TiRhIrAl (P4mm)

TiRhIrAl was built from TiRhCoAl (P4mm; itself made from TiCo2Al by substitution) by replacing Co by Ir.

The DFT code relaxed the cell in PBEsol, with the DFT code's soft PAW datasets, plane waves to 420 eV, Gaussian smearing of 0.1 eV. A copy was also relaxed with the machine-learned potential MACE-MPA-0.

Computing times, on virtual CPUs of a shared Intel Xeon (Granite Rapids) server
Method | k-points | One run
PBEsol | 14×14×7 | 45 s on 1 CPU
r2SCAN | 14×14×7 | 72 s on 1 CPU
MACE-MPA-0 | n/a | under 1 s on 1 CPU
One run is the wall time to compute the 4-atom cell from scratch, at fixed geometry with those k-points, plus any analysis of its bands, orbitals and charges, which differs between methods.

A machine-learned potential finds that this structure, once disturbed, distorts and gains at least 16 meV per atom. The plasma energy is the unscreened one, from the bands' slopes on the Fermi surface, which was sampled on a fine grid of its own, and not on the k-mesh. It is not the plasmon's energy, which is shifted by transitions between bands. Among metals that have been measured, Drude fits to optical data mostly come within 10% of such values for simple and noble metals. They are up to about 40% lower for transition metals and their compounds, and lower still for strongly correlated ones. The mean over directions is a root mean square, and can be far from the value in any one direction: here the values in the basal plane and along c differ by a factor of up to 2.4. Spin-orbit coupling can matter with Ir: in tests on metals with 5d elements, it lowered the plasma energy by 5% typically and 17% at most. The product ρλ of resistivity and mean free path follows from the Fermi surface alone, which was sampled on a fine grid of its own, and not on the k-mesh. It assumes one mean free path λ for all electrons, and gives neither ρ nor λ by itself. The smaller it is, the less resistivity a thin film's or wire's surfaces add. As a guide to real films it is rough: among metals that have been measured, fits to resistivity against thickness match it for some, and are larger for most, at times tenfold. The mean over directions is a harmonic one, and can be far from the value in any one direction: here the values in the basal plane and along c differ by a factor of up to 4.8. Spin-orbit coupling can matter with Ir: in tests on W and Pt, it raised ρλ by 10 to 25%.

The crystal is tetragonal (P4mm). Its primitive cell in extended XYZ format, in Å:
4
Lattice="3.0969 0 0 0 3.0969 0 0 0 5.8474" pbc="T T T"
Al 0 0 5.827
Ti 0 0 2.927
Ir 1.548 1.548 1.458
Rh 1.548 1.548 4.407

Formation energy (eV/atom): PBEsol gives −0.903, MACE-MPA-0 gives −0.947
Volume per atom (Å³): PBEsol gives 14.02, MACE-MPA-0 gives 14.29
Drude plasma energy (mean over directions), in eV: PBEsol gives 4.31
Resistivity times mean free path, ρλ (mean over directions), in 10⁻¹⁶ Ω m²: PBEsol gives 10.3

It has no band gap in PBEsol, and the states at the Fermi level are mainly Ti d, Ir d and Rh d.

At 0 K, PBEsol finds it unstable against strain.